Relaxed structures: SrI2

Films of SrI2 with (100) faces were cut to different thicknesses. Each has the bulk's composition, and bare surfaces. The in-plane lattice was held at the bulk's, and all atoms relaxed.

The (100) surface of SrI2 (Pnma), 6.3 Å film, relaxed in PBE (GPAW):
6
Lattice="5.0354 0 0 0 8.5127 0 0 0 16.5907" pbc="T T F"
I 1.259 0.959 6.546
I 1.259 5.403 6.546
Sr 3.777 7.437 7.57
Sr 1.259 3.181 9.021
I 3.777 1.146 10.045
I 3.777 5.215 10.045

The (100) surface of SrI2 (Pnma), 12.6 Å film, relaxed in PBE (GPAW):
12
Lattice="5.0354 0 0 0 8.5127 0 0 0 22.8768" pbc="T T F"
I 1.259 0.996 6.548
I 1.259 5.373 6.661
Sr 3.777 7.475 7.494
Sr 1.259 3.132 9.206
I 3.777 1.091 9.992
I 3.777 5.28 10.077
I 1.259 3.232 12.8
I 1.259 7.421 12.884
Sr 3.777 5.38 13.671
Sr 1.259 1.038 15.383
I 3.777 3.14 16.216
I 3.777 7.517 16.328

The (100) surface of SrI2 (Pnma), 18.9 Å film, relaxed in PBE (GPAW):
18
Lattice="5.0354 0 0 0 8.5127 0 0 0 29.1629" pbc="T T F"
I 1.259 1.003 6.546
I 1.259 5.372 6.673
Sr 3.777 7.482 7.483
Sr 1.259 3.122 9.225
I 3.777 1.078 9.994
I 3.777 5.289 10.075
I 1.259 3.201 12.784
I 1.259 7.448 13.013
Sr 3.777 5.341 13.588
Sr 1.259 1.085 15.575
I 3.777 3.192 16.15
I 3.777 7.457 16.379
I 1.259 1.033 19.088
I 1.259 5.334 19.169
Sr 3.777 7.378 19.938
Sr 1.259 3.226 21.68
I 3.777 1.116 22.489
I 3.777 5.26 22.617
